Nb2S5 (Cmmm)

This crystal was built from Ta2O5 (P2/m) by replacing Ta by Nb, then replacing O by S.

Method
Structure relaxed by PBE in our DFT code. Relaxed separately: the machine-learned potential SevenNet-l3i5.

Computing times, on virtual CPUs of a shared Intel Xeon (Granite Rapids) server
Method | k-points | One run
PBE (our DFT code) | 6×8×6 | 70 s on 1 CPU
r2SCAN (VASP) | 6×8×6 | not given
SevenNet-l3i5 | n/a | under 1 s on 1 CPU
One run is the wall time to compute the 7-atom cell from scratch, at fixed geometry with those k-points, plus any analysis of its bands, orbitals and charges, which differs between methods.

A machine-learned potential finds that this structure, once disturbed, distorts and gains at least 112 meV per atom. The density of states is a broadened average over interpolated bands, and can be 20% or more from the value at the Fermi level itself. The formation energy's elemental references include the S8 molecule.

Structure
The crystal is orthorhombic (Cmmm). Its primitive cell in POSCAR format:
Nb2S5
1.0
4.9262 0 0
0 0 -4.7677
-2.4631 7.4035 0
S Nb
5 2
Direct
0.6607 0.5 0.8214
0.3393 0.5 0.1786
0.1691 0 0.8382
0.8309 0 0.1618
0.5 0 0.5
0.6594 0 0.8187
0.3406 0 0.1813

Stability
At 0 K, PBE finds it unstable, with imaginary vibration at the zone centre (down to 114i cm⁻¹).

Properties
Property | Method and value
Formation energy (eV/atom) | PBE gives −0.609, SevenNet-l3i5 gives −0.609
Volume per atom (Å³) | PBE gives 24.84, SevenNet-l3i5 gives 25.56
Density of states at E_F (states/eV per atom) | PBE gives 0.65
Highest phonon at Γ (cm⁻¹) | PBE gives 375, SevenNet-l3i5 gives 371

It has no band gap in PBE, and the states at the Fermi level are mainly S p and Nb d.